Computed properties of Sr2Ca2Sb2Se (I4/mmm)

Sr2Ca2Sb2Se was modelled from Ba2Ca2Sb2Se (I4/mmm) by replacing Ba by Sr.

How was it computed?
Structure relaxed by HSE06 in the program VASP. Relaxed separately: r2SCAN (VASP) and the machine-learned potential SevenNet-0.

Computing times, on virtual CPUs of a shared Intel Xeon server
Method | k-points | One run
HSE06 (VASP) | 3×3×3 | not given
r2SCAN (VASP) | 5×5×5 | not given
GLLB-SC (GPAW) | 5×5×5 | 5.9 min on 2 CPUs
TASK (GPAW) | 5×5×5 | 23 min on 2 CPUs
MN12-SX (VASP) | 3×3×3 | not given
SevenNet-0 | n/a | under 1 s on 1 CPU
One run is the wall time to compute the 7-atom cell from scratch, at fixed geometry with those k-points, plus any analysis of its bands, orbitals and charges, which differs between methods. Semilocal runs correct the energies, forces and stresses of HSE06 (VASP) for a coarse k-mesh, and a single run's time leaves them out.

A machine-learned potential finds that this structure, once disturbed, distorts and gains at least 32 meV per atom. Spin-orbit coupling is left out of the properties listed below, though the crystal holds Sb. The HSE06 k-mesh is coarse, which can put its gap about 0.05 eV off.

What does the calculation predict?
Property | Method and value
Band gap (eV) | HSE06 gives 1.32, r2SCAN gives 1.12
Formation energy (eV/atom) | HSE06 gives −1.362, r2SCAN gives −1.448, SevenNet-0 gives −1.199
Volume per atom (Å³) | HSE06 gives 34.90, r2SCAN gives 34.99, SevenNet-0 gives 34.95
Bulk modulus (GPa) | SevenNet-0 gives 31
Harmonic-mean electron mass (m_e) | HSE06 gives 0.292, r2SCAN gives 0.302

In HSE06 the gap is indirect; the valence edge is mainly Sb p. GLLB-SC in the program GPAW disagrees on the band gap, giving 2.03 eV. TASK in the program GPAW disagrees on the band gap, giving 1.94 eV.

What is known of its stability?
At 0 K, local-orbital WC in the program SIESTA finds no imaginary vibration at the zone centre, though SevenNet-0 finds a vibration that is very soft or unstable.

Where are the atoms?
The crystal is tetragonal, I4/mmm (No. 139), with a = 5.324 Å, c = 17.235 Å. Its sites are Ca 4c (0, 1/2, 0); Se 2a (0, 0, 0); Sb 4e (0, 0, 0.3703); Sr 4e (0, 0, 0.1787).